Crystal record: Ag2Au3Cl4Br (R3m)

Ag2Au3Cl4Br was built from Ag2Cu3Cl4Br (R3m; itself made from CuCl by substitution) by replacing Cu by Au.

How was it computed?
Structure relaxed by PBE in the program VASP.

Computing times, on virtual CPUs of a shared server
Method | k-points | One run
PBE (VASP) | 8×8×8 | 2.4 min on 6 CPUs
One run is the wall time to compute the 10-atom cell from scratch, at fixed geometry with those k-points, plus any analysis of its bands, orbitals and charges, which differs between methods.

An atom moved by 1.8 Å as the cell relaxed, so its bonds may not be those that it was built with. A machine-learned potential finds that this structure, once disturbed, distorts and gains at least 174 meV per atom. The formation energy's elemental references include the Br2 molecule.

What does the calculation predict?
Property | PBE
Formation energy (eV/atom) | −0.120
Volume per atom (Å³) | 28.07

It has no band gap in PBE. Local-orbital PBEsol in the program SIESTA has no result, as its relaxation didn't settle in 14 steps. The machine-learned potential MACE-MPA-0 has no result, as it relaxes the crystal to another structure.

Where are the atoms?
Trigonal, R3m (No. 160, hexagonal axes), with a = 4.270 Å, c = 53.322 Å
Cl 3a (0, 0, 0.9419), 3a (0, 0, 0.5457), 3a (0, 0, 0.7408), 3a (0, 0, 0.3438)
Au 3a (0, 0, 0.0100), 3a (0, 0, 0.6044), 3a (0, 0, 0.4261)
Br 3a (0, 0, 0.1466)
Ag 3a (0, 0, 0.1997), 3a (0, 0, 0.7910)